Relaxed structures: InAlSe2

The amount of Zn in InAlSe2 was varied, by putting it in place of one Al atom (site 3 of 3) in cells of 36 and 24 atoms. In each cell the atoms and the lattice relaxed.

Zn substituting for Al (site 3 of 3) in InAlSe2 (Cm), 11.1% Zn, spin-polarized, relaxed in PBE+D3(BJ):
36
Lattice="-5.7138 -5.9013 -0.0323 5.7138 -5.9013 0.0323 -4.6852 0 12.5958" pbc="T T T"
Al -1.365 -7.891 0.101
Al 1.37 -7.848 0.074
Al -4.337 -5.901 0.116
Al 1.37 -3.954 0.074
Al -1.365 -3.912 0.101
Zn 4.405 -5.901 0.167
Se -2.244 -9.795 1.438
Se -2.19 -5.901 1.417
Se -2.244 -2.008 1.438
Se 0.88 -9.849 2.487
Se 0.904 -5.901 2.492
Se 0.88 -1.954 2.487
In -6.064 -5.901 3.917
In -0.34 -7.867 3.953
In -0.34 -3.935 3.953
Al -3.036 -7.876 4.096
Al -3.036 -3.927 4.096
Al 2.676 -5.901 4.16
Se -3.756 -9.829 5.445
Se -3.747 -5.901 5.428
Se -3.756 -1.973 5.445
Se -0.663 -9.839 6.85
Se -0.65 -5.901 6.862
Se -0.663 -1.963 6.85
In -7.496 -5.901 8.237
In -1.776 -7.867 8.268
In -1.776 -3.935 8.268
In -4.476 -7.869 8.715
In -4.476 -3.933 8.715
In 1.236 -5.901 8.777
Se -5.595 -9.822 10.145
Se -5.596 -5.901 10.131
Se -5.595 -1.981 10.145
Se -2.47 -9.851 11.365
Se -2.475 -5.901 11.355
Se -2.47 -1.952 11.365

Zn substituting for Al (site 3 of 3) in InAlSe2 (Cm), 16.7% Zn, spin-polarized, relaxed in PBE+D3(BJ):
24
Lattice="5.9195 1.9424 0.1452 -0.0108 7.8015 0.0022 1.3263 -1.9482 11.696" pbc="T T T"
Al 1.314 7.786 0.307
Al 1.437 3.889 0.415
Se 3.673 3.826 1.535
Se 3.59 7.863 1.499
Se 0.809 1.977 2.184
Se 0.883 5.825 2.211
Al 2.948 1.961 3.393
Al 2.885 5.851 3.634
In 5.586 5.841 4.079
In 5.596 1.936 4.168
Se 2.235 0.055 4.989
Se 2.204 3.856 5.002
Se 5.201 3.881 6.462
Se 5.242 7.812 6.483
In 1.496 1.965 7.744
In 1.477 5.855 7.858
In 4.217 5.844 8.104
In 4.217 1.945 8.199
Se 6.459 1.972 9.624
Se 6.402 5.826 9.612
Se 3.613 0.023 10.574
Se 3.55 3.858 10.613
Al 5.898 -0.009 11.73
Zn 5.889 3.911 11.703
